Relaxed structures: YTaO4

Hydrostatic pressure was applied to YTaO4. The atoms and the lattice relaxed at each pressure.

YTaO4 (P-4m2), at 1.5 GPa, relaxed in PBEsol (VASP):
{"group": "P-4m2", "cell": {"a": 3.549, "c": 5.315}, "sites": [["O", "2g", 0, 0.5, 0.1824], ["O", "2g", 0, 0.5, 0.7351], ["Ta", "1a", 0, 0, 0], ["Y", "1c", 0.5, 0.5, 0.5]]}

YTaO4 (P-4m2), at 3 GPa, relaxed in PBEsol (VASP):
{"group": "P-4m2", "cell": {"a": 3.542, "c": 5.295}, "sites": [["O", "2g", 0, 0.5, 0.1843], ["O", "2g", 0, 0.5, 0.7364], ["Ta", "1a", 0, 0, 0], ["Y", "1c", 0.5, 0.5, 0.5]]}
